Computed properties of Ti6AlBSb (P-6)

The starting structure is that of Ti6BSi2 (P-62m), with Si replaced by equal parts of Al and Sb in one ordered arrangement.

Method
The geometry is from PBE (GPAW, 550 eV cutoff) under symmetry constraints. Single-point runs followed with r2SCAN (VASP). Values from the machine-learned potential PET-OMat-S and PBEsol (Quantum ESPRESSO) follow a separate relaxation.

Computing times, on virtual CPUs of a shared server
Method | k-points | One run
PBE (GPAW) | 6×6×10 | 2.4 min on 4 CPUs
PBEsol (Quantum ESPRESSO) | 6×6×10 | not given
r2SCAN (VASP) | 6×6×10 | not given
PET-OMat-S | n/a | under 1 s on 1 CPU
One run is the wall time to compute the 9-atom cell from scratch, at fixed geometry with those k-points, plus any analysis of its bands, orbitals and charges, which differs between methods.

The density of states is a broadened average over interpolated bands, and can be 20% or more from the value at the Fermi level itself.

Structure
Hexagonal, P-6 (No. 174), with a = 7.054 Å, c = 3.384 Å
B 1a (0, 0, 0)
Al 1d (1/3, 2/3, 1/2)
Ti 3k (0.0042, 0.2308, 1/2), 3j (0.0050, 0.6214, 0)
Sb 1f (2/3, 1/3, 1/2)

Stability
At 0 K, PET-OMat-S finds no imaginary vibration in a supercell of 36 atoms.

Properties
Method | Formation energy (eV/atom) | Volume per atom (Å³) | Bulk modulus (GPa) | Density of states at E_F (states/eV per atom)
PBE | −0.453 | 16.20 | n/a | 0.66
PET-OMat-S | −0.439 | 16.27 | 121 | n/a
r2SCAN | n/a | n/a | n/a | 0.59
PBEsol | −0.486 | 15.72 | n/a | 0.64

It has no band gap in PBE, and the states at the Fermi level are mainly Ti d.